Relaxed structures: InGaNSb

A uniaxial stress strained InGaNSb along [001]. Positive strain is tensile. Indices refer to the conventional cell of the ordered crystal (Pmc21). The atoms and the rest of the lattice relaxed, so that the only stress is the imposed one.

InGaNSb (Pmc21), relaxed in r2SCAN (our DFT code):
{"group": "Pmc2_1", "cell": {"a": 3.979, "b": 6.895, "c": 6.187}, "sites": [["Ga", "2a", 0, 0.3903, 0.451], ["In", "2b", 0.5, 0.2318, 0.0546], ["N", "2a", 0, 0.3757, 0.1312], ["Sb", "2b", 0.5, 0.1826, 0.6032]]}

InGaNSb (Pmc21), relaxed in PBEsol (our DFT code):
{"group": "Pmc2_1", "cell": {"a": 3.951, "b": 6.897, "c": 6.164}, "sites": [["Ga", "2a", 0, 0.3914, 0.4503], ["In", "2b", 0.5, 0.2321, 0.0555], ["N", "2a", 0, 0.3759, 0.131], ["Sb", "2b", 0.5, 0.1809, 0.6032]]}

InGaNSb (Pmc21), relaxed in LDA (SIESTA):
{"group": "Pmc2_1", "cell": {"a": 3.927, "b": 6.859, "c": 6.144}, "sites": [["Ga", "2a", 0, 0.3905, 0.4513], ["In", "2b", 0.5, 0.2312, 0.0537], ["N", "2a", 0, 0.3752, 0.1313], ["Sb", "2b", 0.5, 0.1806, 0.6037]]}

InGaNSb (Pmc21), -2% uniaxial strain along [001], relaxed in r2SCAN (our DFT code):
{"group": "Pmc2_1", "cell": {"a": 3.992, "b": 6.966, "c": 6.063}, "sites": [["Ga", "2a", 0, 0.3903, 0.4536], ["In", "2b", 0.5, 0.2333, 0.0571], ["N", "2a", 0, 0.3763, 0.1296], ["Sb", "2b", 0.5, 0.1803, 0.5997]]}

InGaNSb (Pmc21), -2% uniaxial strain along [001], relaxed in PBEsol (our DFT code):
{"group": "Pmc2_1", "cell": {"a": 3.965, "b": 6.97, "c": 6.041}, "sites": [["Ga", "2a", 0, 0.3908, 0.4537], ["In", "2b", 0.5, 0.2344, 0.0574], ["N", "2a", 0, 0.3766, 0.1295], ["Sb", "2b", 0.5, 0.1778, 0.5993]]}

InGaNSb (Pmc21), -2% uniaxial strain along [001], relaxed in LDA (SIESTA):
{"group": "Pmc2_1", "cell": {"a": 3.942, "b": 6.928, "c": 6.022}, "sites": [["Ga", "2a", 0, 0.3902, 0.4543], ["In", "2b", 0.5, 0.2329, 0.056], ["N", "2a", 0, 0.3757, 0.1297], ["Sb", "2b", 0.5, 0.178, 0.5999]]}

InGaNSb (Pmc21), -1% uniaxial strain along [001], relaxed in r2SCAN (our DFT code):
{"group": "Pmc2_1", "cell": {"a": 3.986, "b": 6.928, "c": 6.125}, "sites": [["Ga", "2a", 0, 0.3904, 0.4522], ["In", "2b", 0.5, 0.2324, 0.0558], ["N", "2a", 0, 0.3759, 0.1304], ["Sb", "2b", 0.5, 0.1815, 0.6015]]}

InGaNSb (Pmc21), -1% uniaxial strain along [001], relaxed in PBEsol (our DFT code):
{"group": "Pmc2_1", "cell": {"a": 3.959, "b": 6.93, "c": 6.102}, "sites": [["Ga", "2a", 0, 0.3912, 0.4519], ["In", "2b", 0.5, 0.2329, 0.0565], ["N", "2a", 0, 0.376, 0.1302], ["Sb", "2b", 0.5, 0.1796, 0.6014]]}

InGaNSb (Pmc21), -1% uniaxial strain along [001], relaxed in LDA (SIESTA):
{"group": "Pmc2_1", "cell": {"a": 3.934, "b": 6.892, "c": 6.083}, "sites": [["Ga", "2a", 0, 0.3904, 0.4528], ["In", "2b", 0.5, 0.232, 0.0548], ["N", "2a", 0, 0.3754, 0.1306], ["Sb", "2b", 0.5, 0.1793, 0.6019]]}

InGaNSb (Pmc21), +1% uniaxial strain along [001], relaxed in r2SCAN (our DFT code):
{"group": "Pmc2_1", "cell": {"a": 3.972, "b": 6.867, "c": 6.248}, "sites": [["Ga", "2a", 0, 0.3902, 0.4498], ["In", "2b", 0.5, 0.2312, 0.0534], ["N", "2a", 0, 0.3756, 0.132], ["Sb", "2b", 0.5, 0.1835, 0.6048]]}

InGaNSb (Pmc21), +1% uniaxial strain along [001], relaxed in PBEsol (our DFT code):
{"group": "Pmc2_1", "cell": {"a": 3.942, "b": 6.868, "c": 6.225}, "sites": [["Ga", "2a", 0, 0.3914, 0.4489], ["In", "2b", 0.5, 0.2315, 0.0545], ["N", "2a", 0, 0.3759, 0.1317], ["Sb", "2b", 0.5, 0.182, 0.6049]]}

InGaNSb (Pmc21), +1% uniaxial strain along [001], relaxed in LDA (SIESTA):
{"group": "Pmc2_1", "cell": {"a": 3.919, "b": 6.831, "c": 6.206}, "sites": [["Ga", "2a", 0, 0.3906, 0.4499], ["In", "2b", 0.5, 0.2305, 0.0527], ["N", "2a", 0, 0.3752, 0.132], ["Sb", "2b", 0.5, 0.1817, 0.6054]]}

InGaNSb (Pmc21), +2% uniaxial strain along [001], relaxed in r2SCAN (our DFT code):
{"group": "Pmc2_1", "cell": {"a": 3.964, "b": 6.841, "c": 6.31}, "sites": [["Ga", "2a", 0, 0.3901, 0.4487], ["In", "2b", 0.5, 0.2308, 0.0524], ["N", "2a", 0, 0.3755, 0.1327], ["Sb", "2b", 0.5, 0.1843, 0.6062]]}

InGaNSb (Pmc21), +2% uniaxial strain along [001], relaxed in PBEsol (our DFT code):
{"group": "Pmc2_1", "cell": {"a": 3.934, "b": 6.842, "c": 6.287}, "sites": [["Ga", "2a", 0, 0.3916, 0.4476], ["In", "2b", 0.5, 0.2308, 0.0537], ["N", "2a", 0, 0.3759, 0.1323], ["Sb", "2b", 0.5, 0.1831, 0.6065]]}

InGaNSb (Pmc21), +2% uniaxial strain along [001], relaxed in r2SCAN+SOC (our DFT code):
{"group": "Pmc2_1", "cell": {"a": 3.963, "b": 6.841, "c": 6.312}, "sites": [["Ga", "2a", 0, 0.3901, 0.4487], ["In", "2b", 0.5, 0.2307, 0.0522], ["N", "2a", 0, 0.3755, 0.1327], ["Sb", "2b", 0.5, 0.1842, 0.6063]]}

InGaNSb (Pmc21), +2% uniaxial strain along [001], relaxed in LDA (SIESTA):
{"group": "Pmc2_1", "cell": {"a": 3.911, "b": 6.806, "c": 6.268}, "sites": [["Ga", "2a", 0, 0.3907, 0.4486], ["In", "2b", 0.5, 0.2299, 0.0517], ["N", "2a", 0, 0.3752, 0.1327], ["Sb", "2b", 0.5, 0.1828, 0.607]]}

InGaNSb (Pmc21), +2% uniaxial strain along [001], other dimensions held, relaxed in r2SCAN (our DFT code):
{"group": "Pmc2_1", "cell": {"a": 3.979, "b": 6.895, "c": 6.31}, "sites": [["Ga", "2a", 0, 0.3905, 0.4494], ["In", "2b", 0.5, 0.2312, 0.0526], ["N", "2a", 0, 0.3762, 0.1327], ["Sb", "2b", 0.5, 0.184, 0.6053]]}

InGaNSb (Pmc21), +2% uniaxial strain along [001], other dimensions held, relaxed in PBEsol (our DFT code):
{"group": "Pmc2_1", "cell": {"a": 3.951, "b": 6.897, "c": 6.287}, "sites": [["Ga", "2a", 0, 0.3919, 0.4484], ["In", "2b", 0.5, 0.2314, 0.0538], ["N", "2a", 0, 0.3764, 0.1323], ["Sb", "2b", 0.5, 0.1826, 0.6054]]}

InGaNSb (Pmc21), +2% uniaxial strain along [001], other dimensions held, relaxed in LDA (SIESTA):
{"group": "Pmc2_1", "cell": {"a": 3.927, "b": 6.86, "c": 6.268}, "sites": [["Ga", "2a", 0, 0.3911, 0.4494], ["In", "2b", 0.5, 0.2302, 0.0519], ["N", "2a", 0, 0.3756, 0.1327], ["Sb", "2b", 0.5, 0.1825, 0.606]]}
